Crystal record: Tl2AlH5 (P4/mmm)

Tl2AlH5 was derived from Cs2AlF5 (P4/mmm) by replacing F by H, then replacing Cs by Tl.

The geometry is from r2SCAN (our DFT code, 500 eV cutoff) under symmetry constraints. Single-point runs followed with G0W0@r2SCAN (VASP). Values from PBEsol (VASP) follow a separate relaxation.

Computing times, on virtual CPUs of a shared AMD EPYC server
Method | k-points | One run
r2SCAN (our DFT code) | 4×4×6 | 17 s on 1 CPU
r2SCAN (GPAW) | 4×4×6 | not given
PBEsol (VASP) | 4×4×6 | not given
SCAN (VASP) | 4×4×6 | not given
HSE06 (our DFT code) | 3×3×4 | 27 s on 1 CPU
HSE12 (VASP) | 3×3×4 | not given
G0W0@r2SCAN (VASP) | 3×3×5 | not given
evGW0@r2SCAN (VASP) | 3×3×4 | not given
RPA@r2SCAN (VASP) | n/a | not given
One run is the wall time to compute the 8-atom cell from scratch, at fixed geometry with those k-points, plus any analysis of its bands, orbitals and charges, which differs between methods. Semilocal runs correct the energies, forces and stresses of HSE06 (our DFT code) and HSE12 (VASP) for a coarse k-mesh, and a single run's time leaves them out. The RPA's time for a cell covers about twenty starts of its program, on the primitive cell and several k-meshes, which count as one run.

The G0W0@r2SCAN k-mesh misses a band edge, which was reached by a step of 0.56 eV along the r2SCAN bands. Spin-orbit coupling is left out of the properties listed below, though the crystal holds Tl.

data_Tl2AlH5
_symmetry_space_group_name_H-M 'P4/mmm'
_symmetry_Int_Tables_number 123
_cell_length_a 5.862
_cell_length_b 5.862
_cell_length_c 3.656
_cell_angle_alpha 90
_cell_angle_beta 90
_cell_angle_gamma 90
loop_
_atom_site_label
_atom_site_fract_x
_atom_site_fract_y
_atom_site_fract_z
H1 0 0 0.5
H2 0.2083 0.2083 0
Al1 0 0 0
Tl1 0 0.5 0.5

Al has 6 H at 1.73 to 1.83 Å.

Property | r2SCAN | G0W0@r2SCAN | PBEsol
Band gap (eV) | 1.17 | 2.19 | 0.60
Formation energy (eV/atom) | 0.146 | n/a | 0.167
Volume per atom (Å³) | 15.71 | n/a | 14.80
Bulk modulus (GPa) | n/a | n/a | 27
Harmonic-mean electron mass (m_e) | 0.258 | n/a | 0.229
Harmonic-mean hole mass (m_e) | 0.40 | n/a | n/a

In r2SCAN the gap is indirect; the conduction edge is mainly Tl p. The self-consistent evGW0@r2SCAN in the program VASP gives a band gap of 2.28 eV. The cohesive energies that follow leave out zero-point motion and spin-orbit coupling. Auxiliary-field quantum Monte Carlo (AFQMC, in our DFT code with VASP) gives a cohesive energy of 2.33 ± 0.07 eV/atom at the r2SCAN geometry, while PBEsol gives 2.34, r2SCAN gives 2.28, Hartree-Fock gives 1.44 and the RPA on Hartree-Fock's orbitals gives 2.13.

At 0 K, r2SCAN finds it unstable, with imaginary vibration at the zone centre (down to 111i cm⁻¹). In r2SCAN it is unstable against its elements. The RPA's numerical error is about 5 meV per atom in a crystal with a clear gap and 15 in one without, or at times three times that, so it doesn't resolve smaller differences. In RPA@r2SCAN (VASP), at the r2SCAN geometry, this crystal's formation energy from the elements is 0.161 eV/atom.